Relaxed structures: LiF

A uniaxial stress strained LiF along [001]. Positive strain is tensile. The atoms and the rest of the lattice relaxed, so that the only stress is the imposed one.

LiF (Fm-3m), -0.8% uniaxial strain along [001], relaxed in PBEsol (Quantum ESPRESSO):
{"group": "I4/mmm", "cell": {"a": 2.833, "c": 3.966}, "sites": [["F", "2b", 0, 0, 0.5], ["Li", "2a", 0, 0, 0]]}

LiF (Fm-3m), -0.8% uniaxial strain along [001], relaxed in LDA (VASP):
{"group": "I4/mmm", "cell": {"a": 2.77, "c": 3.878}, "sites": [["F", "2b", 0, 0, 0.5], ["Li", "2a", 0, 0, 0]]}

LiF (Fm-3m), -0.8% uniaxial strain along [001], relaxed in r2SCAN+D4 (VASP):
{"group": "I4/mmm", "cell": {"a": 2.813, "c": 3.939}, "sites": [["F", "2b", 0, 0, 0.5], ["Li", "2a", 0, 0, 0]]}

LiF (Fm-3m), +0.8% uniaxial strain along [001], relaxed in PBEsol (Quantum ESPRESSO):
{"group": "I4/mmm", "cell": {"a": 2.821, "c": 4.03}, "sites": [["F", "2b", 0, 0, 0.5], ["Li", "2a", 0, 0, 0]]}

LiF (Fm-3m), +0.8% uniaxial strain along [001], relaxed in LDA (VASP):
{"group": "I4/mmm", "cell": {"a": 2.759, "c": 3.941}, "sites": [["F", "2b", 0, 0, 0.5], ["Li", "2a", 0, 0, 0]]}

LiF (Fm-3m), +0.8% uniaxial strain along [001], relaxed in r2SCAN+D4 (VASP):
{"group": "I4/mmm", "cell": {"a": 2.802, "c": 4.002}, "sites": [["F", "2b", 0, 0, 0.5], ["Li", "2a", 0, 0, 0]]}

LiF (Fm-3m), +1.6% uniaxial strain along [001], relaxed in PBEsol (Quantum ESPRESSO):
{"group": "I4/mmm", "cell": {"a": 2.816, "c": 4.062}, "sites": [["F", "2b", 0, 0, 0.5], ["Li", "2a", 0, 0, 0]]}

LiF (Fm-3m), +1.6% uniaxial strain along [001], relaxed in LDA (VASP):
{"group": "I4/mmm", "cell": {"a": 2.754, "c": 3.972}, "sites": [["F", "2b", 0, 0, 0.5], ["Li", "2a", 0, 0, 0]]}

LiF (Fm-3m), +1.6% uniaxial strain along [001], relaxed in r2SCAN+D4 (VASP):
{"group": "I4/mmm", "cell": {"a": 2.797, "c": 4.034}, "sites": [["F", "2b", 0, 0, 0.5], ["Li", "2a", 0, 0, 0]]}

LiF (Fm-3m), +1.6% uniaxial strain along [001], other dimensions held, relaxed in PBEsol (Quantum ESPRESSO):
{"group": "I4/mmm", "cell": {"a": 2.827, "c": 4.062}, "sites": [["F", "2b", 0, 0, 0.5], ["Li", "2a", 0, 0, 0]]}

LiF (Fm-3m), +1.6% uniaxial strain along [001], other dimensions held, relaxed in LDA (VASP):
{"group": "I4/mmm", "cell": {"a": 2.764, "c": 3.972}, "sites": [["F", "2b", 0, 0, 0.5], ["Li", "2a", 0, 0, 0]]}

LiF (Fm-3m), +1.6% uniaxial strain along [001], other dimensions held, relaxed in r2SCAN+D4 (VASP):
{"group": "I4/mmm", "cell": {"a": 2.808, "c": 4.034}, "sites": [["F", "2b", 0, 0, 0.5], ["Li", "2a", 0, 0, 0]]}
